Relaxed structures: Hf2Zr2Si4Se3S

In Hf2Zr2Si4Se3S, one Si atom in 16 was replaced by Ni, Ga or As. All runs used one cell of 48 atoms, in which the atoms and the lattice relaxed.

Hf2Zr2Si4Se3S (Cm), relaxed in PBE:
{"group": "Cm", "cell": {"a": 7.221, "b": 7.221, "c": 9.081, "beta": 113.43}, "sites": [["Hf", "4b", 0.3791, 0.25, 0.2582], ["S", "2a", 0.1832, 0.5, 0.3663], ["Se", "2a", 0.1896, 0, 0.3791], ["Se", "4b", 0.0601, 0.25, 0.6202], ["Si", "2a", 0.2511, 0, 0.0024], ["Si", "2a", 0.2514, 0.5, 0.0024], ["Si", "4b", 0.0012, 0.2499, 0.0024], ["Zr", "2a", 0.3715, 0.5, 0.7431], ["Zr", "2a", 0.3726, 0, 0.7452]]}

Ni substituting for Si in Hf2Zr2Si4Se3S (Cm), 1 in 16, relaxed in PBE:
48
Lattice="0.0026 3.6008 -8.3832 7.1946 -7.1984 -0.0008 -7.1936 -7.1975 0.0041" pbc="T T T"
Zr 1.832 -8.994 -6.263
Zr -1.798 -5.399 -6.254
Zr 5.401 -5.395 -6.253
Zr -1.841 -8.995 -6.22
Zr -5.394 -5.392 -6.244
Zr 1.804 -5.402 -6.239
Zr -1.79 -1.8 -6.234
Zr 1.795 -1.801 -6.248
Se 0.003 -10.781 -5.238
Se -3.617 -7.186 -5.184
Se 0 -7.211 -5.249
Se 3.615 -7.194 -5.189
Se -3.598 -3.601 -5.19
Se 0.002 -3.607 -5.2
Se 3.597 -3.607 -5.186
Se 0.003 0.007 -5.199
Se 1.802 -8.985 -3.189
Se -1.799 -5.406 -3.182
Se 1.797 -1.812 -3.184
S -1.795 -8.989 -3.07
S 1.803 -5.409 -3.065
Se 5.429 -5.392 -3.132
S -1.793 -1.809 -3.059
S -5.429 -5.389 -2.982
Hf 0.007 -10.749 -2.163
Hf -3.6 -7.2 -2.16
Hf 0.002 -7.19 -2.164
Hf 3.606 -7.199 -2.158
Hf -3.595 -3.596 -2.162
Hf 0 -3.61 -2.161
Hf 3.599 -3.599 -2.161
Hf 0.004 -0.044 -2.164
Ni -0.015 -12.59 -0.013
Si -1.754 -10.846 -0.014
Si 1.757 -10.833 -0.024
Si -3.599 -8.994 -0.022
Si 0.006 -8.979 -0.021
Si 3.598 -8.996 -0.022
Si -5.443 -7.158 -0.022
Si -1.798 -7.193 -0.019
Si 1.796 -7.197 -0.02
Si 5.447 -7.147 -0.013
Si -3.578 -5.397 -0.018
Si 0.001 -5.4 -0.02
Si 3.595 -5.397 -0.016
Si -1.797 -3.607 -0.018
Si 1.795 -3.606 -0.023
Si 0.004 -1.813 -0.021

Ga substituting for Si in Hf2Zr2Si4Se3S (Cm), 1 in 16, relaxed in PBE:
48
Lattice="0.0012 3.6073 -8.3628 7.222 -7.216 -0.0008 -7.2218 -7.2158 0.0009" pbc="T T T"
Zr -1.832 -9.019 -6.182
Zr 1.835 -9.018 -6.206
Zr -5.418 -5.412 -6.211
Zr -1.801 -5.412 -6.232
Zr 1.802 -5.413 -6.215
Zr 5.421 -5.412 -6.23
Zr -1.804 -1.806 -6.218
Zr 1.806 -1.806 -6.234
Se 0.002 -10.817 -5.189
Se -3.62 -7.21 -5.179
Se 0.002 -7.221 -5.189
Se 3.621 -7.21 -5.18
Se -3.603 -3.614 -5.18
Se 0.001 -3.609 -5.188
Se 3.605 -3.616 -5.18
Se 0.001 -0.002 -5.187
Se 1.813 -9.013 -3.177
Se -1.802 -5.414 -3.172
Se 5.423 -5.411 -3.173
Se 1.809 -1.812 -3.176
S -1.81 -9.014 -3.072
S -5.42 -5.41 -3.063
S 1.804 -5.414 -3.06
S -1.807 -1.811 -3.064
Hf -0.002 -10.797 -2.192
Hf -3.613 -7.211 -2.164
Hf 0.001 -7.215 -2.162
Hf 3.612 -7.21 -2.161
Hf -3.609 -3.613 -2.163
Hf 0 -3.609 -2.158
Hf 3.608 -3.615 -2.162
Hf -0.003 -0.029 -2.187
Ga -0.003 -12.627 -0.014
Si -1.816 -10.817 -0.02
Si 1.814 -10.812 -0.021
Si -3.614 -9.02 -0.019
Si 0.003 -9.018 -0.024
Si 3.61 -9.02 -0.019
Si -5.409 -7.227 -0.018
Si -1.803 -7.209 -0.021
Si 1.801 -7.213 -0.02
Si 5.408 -7.221 -0.019
Si -3.604 -5.412 -0.013
Si -0.001 -5.413 -0.019
Si 3.61 -5.412 -0.011
Si -1.803 -3.615 -0.018
Si 1.802 -3.611 -0.019
Si 0.003 -1.805 -0.022

As substituting for Si in Hf2Zr2Si4Se3S (Cm), 1 in 16, relaxed in PBE:
48
Lattice="0.0002 3.6168 -8.3261 7.2263 -7.2345 -0.0003 -7.2264 -7.2346 0.0003" pbc="T T T"
Zr -1.819 -9.043 -6.196
Zr 1.818 -9.043 -6.215
Zr -5.42 -5.431 -6.183
Zr -1.807 -5.422 -6.201
Zr 1.807 -5.421 -6.182
Zr 5.421 -5.43 -6.202
Zr -1.806 -1.809 -6.183
Zr 1.806 -1.809 -6.203
Se 0 -10.848 -5.157
Se 0 -7.236 -5.157
Se -3.612 -7.235 -5.147
Se 3.612 -7.235 -5.148
Se -3.616 -3.616 -5.147
Se 0 -3.617 -5.147
Se 3.616 -3.615 -5.147
Se 0.001 -0.001 -5.147
Se 1.806 -9.045 -3.172
Se -1.806 -5.427 -3.168
Se 5.425 -5.427 -3.157
Se 1.806 -1.81 -3.171
S -1.805 -9.045 -3.066
S -5.426 -5.427 -3.05
S 1.806 -5.427 -3.067
S -1.805 -1.809 -3.069
Hf -3.609 -7.236 -2.153
Hf 0 -7.235 -2.151
Hf 3.608 -7.234 -2.154
Hf -3.608 -3.617 -2.153
Hf 0 -3.619 -2.152
Hf 3.608 -3.619 -2.153
Hf -0.002 -10.832 -2.144
Hf -0.001 -0.02 -2.146
As -0.001 -12.661 -0.023
Si -1.855 -10.804 -0.02
Si 1.855 -10.8 -0.02
Si -3.614 -9.045 -0.02
Si 0.001 -9.042 -0.016
Si 3.613 -9.043 -0.02
Si -5.372 -7.285 -0.02
Si 5.372 -7.281 -0.021
Si -1.805 -7.231 -0.02
Si 1.805 -7.233 -0.021
Si -3.609 -5.426 -0.024
Si -0.001 -5.427 -0.02
Si 3.612 -5.427 -0.024
Si -1.805 -3.62 -0.02
Si 1.805 -3.618 -0.02
Si 0.001 -1.811 -0.018
